Relaxed structures: CdTe

Hydrostatic pressure was applied to CdTe. The atoms and the lattice relaxed at each pressure.

CdTe (P63mc), relaxed in WC (SIESTA):
{"group": "P6_3mc", "cell": {"a": 4.599, "c": 7.518}, "sites": [["Cd", "2b", "1/3", "2/3", 0.9999], ["Te", "2b", "1/3", "2/3", 0.3751]]}

CdTe (P63mc), at 0.5 GPa, relaxed in PBE (Quantum ESPRESSO):
{"group": "P6_3mc", "cell": {"a": 4.651, "c": 7.628}, "sites": [["Cd", "2b", "1/3", "2/3", 0.0003], ["Te", "2b", "1/3", "2/3", 0.3747]]}

CdTe (P63mc), at 0.5 GPa, relaxed in WC (SIESTA):
{"group": "P6_3mc", "cell": {"a": 4.583, "c": 7.494}, "sites": [["Cd", "2b", "1/3", "2/3", 0], ["Te", "2b", "1/3", "2/3", 0.375]]}

CdTe (P63mc), at 1 GPa, relaxed in PBE (Quantum ESPRESSO):
{"group": "P6_3mc", "cell": {"a": 4.63, "c": 7.598}, "sites": [["Cd", "2b", "1/3", "2/3", 0.0004], ["Te", "2b", "1/3", "2/3", 0.3746]]}

CdTe (P63mc), at 1 GPa, relaxed in WC (SIESTA):
{"group": "P6_3mc", "cell": {"a": 4.564, "c": 7.47}, "sites": [["Cd", "2b", "1/3", "2/3", 0.0001], ["Te", "2b", "1/3", "2/3", 0.3749]]}

CdTe (P63mc), at 1.5 GPa, relaxed in PBE (Quantum ESPRESSO):
{"group": "P6_3mc", "cell": {"a": 4.611, "c": 7.569}, "sites": [["Cd", "2b", "1/3", "2/3", 0.0004], ["Te", "2b", "1/3", "2/3", 0.3746]]}

CdTe (P63mc), at 1.5 GPa, relaxed in PBEsol (GPAW):
{"group": "P6_3mc", "cell": {"a": 4.519, "c": 7.421}, "sites": [["Cd", "2b", "1/3", "2/3", 0.0005], ["Te", "2b", "1/3", "2/3", 0.3745]]}

CdTe (P63mc), at 1.5 GPa, relaxed in WC (SIESTA):
{"group": "P6_3mc", "cell": {"a": 4.547, "c": 7.448}, "sites": [["Cd", "2b", "1/3", "2/3", 0.0001], ["Te", "2b", "1/3", "2/3", 0.3749]]}
